Relaxed structures: Y3RuAl3Sn2

One point defect at a time was put into Y3RuAl3Sn2: Ru-on-Al antisite; Y vacancy; Sn vacancy. The perfect cell has 27 atoms. Its lattice was held, and the atoms relaxed.

Y3RuAl3Sn2 (P31m), relaxed in r2SCAN:
{"group": "P31m", "cell": {"a": 7.232, "c": 4.363}, "sites": [["Al", "3c", 0, 0.2157, 0.4999], ["Ru", "1a", 0, 0, 0], ["Sn", "2b", "1/3", "2/3", 0.5], ["Y", "3c", 0, 0.6033, 0.0001]]}

Y3RuAl3Sn2 (P31m), relaxed in PBEsol:
{"group": "P31m", "cell": {"a": 7.153, "c": 4.33}, "sites": [["Al", "3c", 0, 0.2181, 0.4999], ["Ru", "1a", 0, 0, 0.9998], ["Sn", "2b", "1/3", "2/3", 0.5001], ["Y", "3c", 0, 0.6015, 0.0001]]}

A neutral Ru-on-Al antisite in Y3RuAl3Sn2 (P31m), 27-atom cell, relaxed in r2SCAN:
27
Lattice="3.6159 -6.2629 4.3631 3.6159 6.2629 4.3631 -7.2318 0 4.3631" pbc="T T T"
Al -1.531 0 2.118
Al 0.814 -1.353 2.167
Al 0.814 1.353 2.167
Y 2.176 -3.748 4.342
Y -4.372 0 4.336
Ru 0.132 0 4.267
Y 2.176 3.748 4.342
Y -1.422 -2.372 4.416
Y 2.907 0 4.365
Y -1.422 2.372 4.416
Sn 0.024 -4.181 6.542
Al 0.685 -1.344 6.467
Al 0.685 1.344 6.467
Sn 0.024 4.181 6.542
Sn 3.584 -2.097 6.567
Sn -3.564 -2.036 6.552
Sn -3.564 2.036 6.552
Sn 3.584 2.097 6.567
Ru -1.624 0 6.798
Y -1.438 -2.524 8.741
Ru -0.056 0 8.705
Y 2.81 0 8.722
Y -1.438 2.524 8.741
Al 0.785 -1.361 10.9
Al -1.574 0 10.943
Al 0.785 1.361 10.9
Ru 0.017 0 13.062

A neutral Ru-on-Al antisite in Y3RuAl3Sn2 (P31m), 27-atom cell, relaxed in PBEsol:
27
Lattice="3.5765 -6.1947 4.3297 3.5765 6.1947 4.3297 -7.153 0 4.3297" pbc="T T T"
Al -1.536 0 2.106
Al 0.811 -1.35 2.153
Al 0.811 1.35 2.153
Y 2.149 -3.707 4.304
Y -4.305 0 4.304
Ru 0.096 0 4.257
Y 2.867 0 4.331
Y 2.149 3.707 4.304
Y -1.414 -2.373 4.379
Y -1.414 2.373 4.379
Al 0.692 -1.349 6.436
Al 0.692 1.349 6.436
Sn 0.027 -4.136 6.491
Sn 3.542 -2.073 6.511
Sn -3.52 -2.008 6.504
Sn -3.52 2.008 6.504
Sn 3.542 2.073 6.511
Sn 0.027 4.136 6.491
Ru -1.611 0 6.7
Ru -0.054 0 8.639
Y -1.422 -2.5 8.674
Y 2.794 0 8.657
Y -1.422 2.5 8.674
Al 0.785 -1.361 10.815
Al 0.785 1.361 10.815
Al -1.575 0 10.86
Ru 0.021 0 12.967

A neutral Y vacancy in Y3RuAl3Sn2 (P31m), 27-atom cell, relaxed in r2SCAN:
26
Lattice="3.6159 -6.2629 4.3631 3.6159 6.2629 4.3631 -7.2318 0 4.3631" pbc="T T T"
Al 0.805 -1.355 2.187
Al -1.536 0 2.195
Al 0.805 1.355 2.187
Y 2.182 -3.791 4.376
Y -1.428 -2.462 4.377
Ru 0.07 0 4.363
Y 2.91 0 4.371
Y -1.428 2.462 4.377
Y 2.182 3.791 4.376
Sn -3.648 -2.015 6.463
Sn -3.648 2.015 6.463
Sn -0.019 -4.264 6.616
Sn 3.615 -2.097 6.557
Al 0.778 -1.367 6.551
Al -1.561 0 6.551
Al 0.778 1.367 6.551
Sn 3.615 2.097 6.557
Sn -0.019 4.264 6.616
Y -1.469 -2.546 8.698
Ru -0.012 0 8.728
Y 2.851 0 8.724
Ru 7.223 0 8.726
Y -1.469 2.546 8.698
Al 0.772 -1.384 10.89
Al -1.54 0 10.891
Al 0.772 1.384 10.89

A neutral Y vacancy in Y3RuAl3Sn2 (P31m), 27-atom cell, relaxed in PBEsol:
26
Lattice="3.5765 -6.1947 4.3297 3.5765 6.1947 4.3297 -7.153 0 4.3297" pbc="T T T"
Al 0.799 -1.35 2.15
Al 0.799 1.35 2.15
Al -1.537 0 2.186
Y 2.146 -3.73 4.34
Y -1.406 -2.459 4.35
Ru 0.075 0 4.329
Y 2.888 0 4.336
Y -1.406 2.459 4.35
Y 2.146 3.73 4.34
Sn -3.608 -1.987 6.401
Sn -3.608 1.987 6.401
Sn 3.576 -2.075 6.502
Al 0.784 -1.372 6.506
Al -1.547 0 6.495
Al 0.784 1.372 6.506
Sn 3.576 2.075 6.502
Sn -0.015 -4.224 6.584
Sn -0.015 4.224 6.584
Y -1.458 -2.513 8.629
Y -1.458 2.513 8.629
Ru -0.002 0 8.662
Y 2.849 0 8.659
Ru 7.105 0 8.656
Al 0.769 -1.38 10.822
Al -1.551 0 10.806
Al 0.769 1.38 10.822

A neutral Sn vacancy in Y3RuAl3Sn2 (P31m), 27-atom cell, relaxed in r2SCAN:
{"group": "R3", "cell": {"a": 12.526, "c": 13.089}, "sites": [["Al", "9b", 0.1432, 0.4019, 0.5002], ["Al", "9b", 0.1438, 0.4062, 0.1666], ["Al", "9b", 0.1438, 0.4054, 0.8332], ["Ru", "9b", 0.0017, 0.3338, 0.6666], ["Sn", "3a", 0, 0, 0.1619], ["Sn", "3a", 0, 0, 0.5042], ["Sn", "9b", 0.0029, 0.6679, 0.1667], ["Y", "9b", 0.068, 0.8684, 0.6714], ["Y", "9b", 0.0694, 0.8697, 0.333], ["Y", "9b", 0.0696, 0.8684, 0.9959]]}

A neutral Sn vacancy in Y3RuAl3Sn2 (P31m), 27-atom cell, relaxed in PBEsol:
{"group": "R3", "cell": {"a": 12.389, "c": 12.989}, "sites": [["Al", "9b", 0.1448, 0.4068, 0.4998], ["Al", "9b", 0.1455, 0.4042, 0.8336], ["Al", "9b", 0.1458, 0.4062, 0.1667], ["Ru", "9b", 0.0021, 0.3336, 0], ["Sn", "3a", 0, 0, 0.4959], ["Sn", "3a", 0, 0, 0.8369], ["Sn", "9b", 0.0032, 0.6684, 0.5], ["Y", "9b", 0.0664, 0.868, 0.0047], ["Y", "9b", 0.0675, 0.8679, 0.3291], ["Y", "9b", 0.0683, 0.8692, 0.6664]]}
